Relaxed structures: Ti5Se4

In Ti5Se4, one Ti atom in 15 (12-fold site) was replaced by Si, Sr or Y. All runs used one cell of 27 atoms, in which the atoms and the lattice relaxed.

Ti5Se4 (I4/m), relaxed in r2SCAN+D3(BJ):
{"group": "I4/m", "cell": {"a": 9.6, "c": 3.467}, "sites": [["Se", "8h", 0.0566, 0.7266, 0], ["Ti", "2a", 0, 0, 0], ["Ti", "8h", 0.1292, 0.1938, 0.5]]}

Si substituting for Ti (12-fold site) in Ti5Se4 (I4/m), 1 in 15, relaxed in r2SCAN:
{"group": "I4/m", "cell": {"a": 9.793, "c": 10.221}, "sites": [["Se", "8h", 0.0687, 0.6938, 0], ["Se", "16i", 0.0651, 0.7379, 0.3262], ["Si", "2a", 0, 0, 0], ["Ti", "4e", 0, 0, 0.2999], ["Ti", "8h", 0.1183, 0.1878, 0.5], ["Ti", "16i", 0.123, 0.1965, 0.1423]]}

Si substituting for Ti (12-fold site) in Ti5Se4 (I4/m), 1 in 15, relaxed in PBEsol:
{"group": "I4/m", "cell": {"a": 9.672, "c": 10.016}, "sites": [["Se", "8h", 0.0653, 0.6951, 0], ["Se", "16i", 0.0606, 0.7336, 0.327], ["Si", "2a", 0, 0, 0], ["Ti", "4e", 0, 0, 0.3064], ["Ti", "8h", 0.1218, 0.1886, 0.5], ["Ti", "16i", 0.1258, 0.1968, 0.1485]]}

Si substituting for Ti (12-fold site) in Ti5Se4 (I4/m), 1 in 15, relaxed in r2SCAN+D3(BJ):
{"group": "I4/m", "cell": {"a": 9.702, "c": 10.135}, "sites": [["Se", "8h", 0.0666, 0.692, 0], ["Se", "16i", 0.0631, 0.7355, 0.326], ["Si", "2a", 0, 0, 0], ["Ti", "4e", 0, 0, 0.3015], ["Ti", "8h", 0.1201, 0.1877, 0.5], ["Ti", "16i", 0.1245, 0.1966, 0.1437]]}

Si substituting for Ti (12-fold site) in Ti5Se4 (I4/m), 1 in 15, relaxed in HSE06:
{"group": "I4/m", "cell": {"a": 9.733, "c": 10.163}, "sites": [["Se", "8h", 0.067, 0.6914, 0], ["Se", "16i", 0.0634, 0.7376, 0.3251], ["Si", "2a", 0, 0, 0], ["Ti", "4e", 0, 0, 0.2995], ["Ti", "8h", 0.122, 0.1866, 0.5], ["Ti", "16i", 0.1256, 0.1976, 0.1381]]}

Sr substituting for Ti (12-fold site) in Ti5Se4 (I4/m), 1 in 15, relaxed in r2SCAN:
{"group": "I4/m", "cell": {"a": 9.856, "c": 10.642}, "sites": [["Se", "8h", 0.0674, 0.7195, 0], ["Se", "16i", 0.0574, 0.7321, 0.3355], ["Sr", "2a", 0, 0, 0], ["Ti", "4e", 0, 0, 0.3375], ["Ti", "8h", 0.1257, 0.1912, 0.5], ["Ti", "16i", 0.135, 0.2013, 0.1778]]}

Sr substituting for Ti (12-fold site) in Ti5Se4 (I4/m), 1 in 15, relaxed in PBEsol:
{"group": "I4/m", "cell": {"a": 9.778, "c": 10.272}, "sites": [["Se", "8h", 0.0618, 0.7141, 0], ["Se", "16i", 0.0566, 0.7311, 0.3329], ["Sr", "2a", 0, 0, 0], ["Ti", "4e", 0, 0, 0.3346], ["Ti", "8h", 0.1274, 0.1917, 0.5], ["Ti", "16i", 0.1338, 0.2019, 0.1701]]}

Sr substituting for Ti (12-fold site) in Ti5Se4 (I4/m), 1 in 15, relaxed in r2SCAN+D3(BJ):
{"group": "I4/m", "cell": {"a": 9.771, "c": 10.513}, "sites": [["Se", "8h", 0.0634, 0.7166, 0], ["Se", "16i", 0.0564, 0.7302, 0.3348], ["Sr", "2a", 0, 0, 0], ["Ti", "4e", 0, 0, 0.337], ["Ti", "8h", 0.1271, 0.1918, 0.5], ["Ti", "16i", 0.135, 0.201, 0.1755]]}

Sr substituting for Ti (12-fold site) in Ti5Se4 (I4/m), 1 in 15, relaxed in HSE06:
{"group": "I4/m", "cell": {"a": 9.794, "c": 10.622}, "sites": [["Se", "8h", 0.0663, 0.719, 0], ["Se", "16i", 0.0551, 0.7317, 0.337], ["Sr", "2a", 0, 0, 0], ["Ti", "4e", 0, 0, 0.3412], ["Ti", "8h", 0.1275, 0.1917, 0.5], ["Ti", "16i", 0.1403, 0.2016, 0.1796]]}

Y substituting for Ti (12-fold site) in Ti5Se4 (I4/m), 1 in 15, relaxed in r2SCAN:
{"group": "I4/m", "cell": {"a": 9.813, "c": 10.536}, "sites": [["Se", "8h", 0.0626, 0.7221, 0], ["Se", "16i", 0.0568, 0.7311, 0.3343], ["Ti", "4e", 0, 0, 0.3336], ["Ti", "8h", 0.127, 0.1919, 0.5], ["Ti", "16i", 0.1337, 0.1991, 0.1729], ["Y", "2a", 0, 0, 0]]}

Y substituting for Ti (12-fold site) in Ti5Se4 (I4/m), 1 in 15, relaxed in PBEsol:
{"group": "I4/m", "cell": {"a": 9.729, "c": 10.274}, "sites": [["Se", "8h", 0.0595, 0.7184, 0], ["Se", "16i", 0.0559, 0.7296, 0.3334], ["Ti", "4e", 0, 0, 0.333], ["Ti", "8h", 0.1279, 0.1926, 0.5], ["Ti", "16i", 0.1329, 0.1992, 0.1697], ["Y", "2a", 0, 0, 0]]}

Y substituting for Ti (12-fold site) in Ti5Se4 (I4/m), 1 in 15, relaxed in r2SCAN+D3(BJ):
{"group": "I4/m", "cell": {"a": 9.729, "c": 10.439}, "sites": [["Se", "8h", 0.0603, 0.7196, 0], ["Se", "16i", 0.0557, 0.7293, 0.3341], ["Ti", "4e", 0, 0, 0.3335], ["Ti", "8h", 0.128, 0.1922, 0.5], ["Ti", "16i", 0.134, 0.1989, 0.1718], ["Y", "2a", 0, 0, 0]]}

Y substituting for Ti (12-fold site) in Ti5Se4 (I4/m), 1 in 15, relaxed in HSE06:
{"group": "I4/m", "cell": {"a": 9.741, "c": 10.481}, "sites": [["Se", "8h", 0.0606, 0.7213, 0], ["Se", "16i", 0.0546, 0.7305, 0.3352], ["Ti", "4e", 0, 0, 0.3355], ["Ti", "8h", 0.1292, 0.1924, 0.5], ["Ti", "16i", 0.1376, 0.1994, 0.174], ["Y", "2a", 0, 0, 0]]}
